HfZrNi2Sn2 (R3m)

The starting structure is that of HfNiSn (F-43m), with 1/2 of the Hf replaced by Zr in one ordered arrangement.

The geometry is from PBE (VASP, 450 eV cutoff) under symmetry constraints. Values from the machine-learned potential PET-OMat-S+D3(BJ) follow a separate relaxation.

Computing times, on virtual CPUs of a shared server
Method | k-points | One run
PBE (VASP) | 7×7×7 | 5 min on 1 CPU
PET-OMat-S+D3(BJ) | n/a | under 1 s on 1 CPU
One run is the wall time to compute the 6-atom cell from scratch, at fixed geometry with those k-points, plus any analysis of its bands, orbitals and charges, which differs between methods.

The properties listed below are for a state with no moment on Ni.

Property | PBE | PET-OMat-S+D3(BJ)
Band gap (eV) | 0.42 | n/a
Formation energy (eV/atom) | −0.662 | −0.702
Volume per atom (Å³) | 19.22 | 18.50
Bulk modulus (GPa) | 124 | 136
Harmonic-mean electron mass (m_e) | 0.543 | n/a
Harmonic-mean hole mass (m_e) | 0.59 | n/a
Shear modulus (GPa) | 75 | 79
Highest TO phonon at Γ (cm⁻¹) | 223 | 236

In PBE the gap is indirect; the valence edge is mainly Zr d, Hf d and Ni p.

A sample of this composition has been made, with a cell that fits F-43m (quoted by Guzik et al., 2018).

At 0 K, PBE finds no imaginary vibration at the zone centre.

data_HfZrNi2Sn2
_symmetry_space_group_name_H-M 'R3m'
_symmetry_Int_Tables_number 160
_cell_length_a 4.336
_cell_length_b 4.336
_cell_length_c 21.245
_cell_angle_alpha 90
_cell_angle_beta 90
_cell_angle_gamma 120
loop_
_atom_site_label
_atom_site_fract_x
_atom_site_fract_y
_atom_site_fract_z
Ni1 0 0 0.3755
Ni2 0 0 0.8745
Zr1 0 0 0
Sn1 0 0 0.7504
Sn2 0 0 0.2496
Hf1 0 0 0.5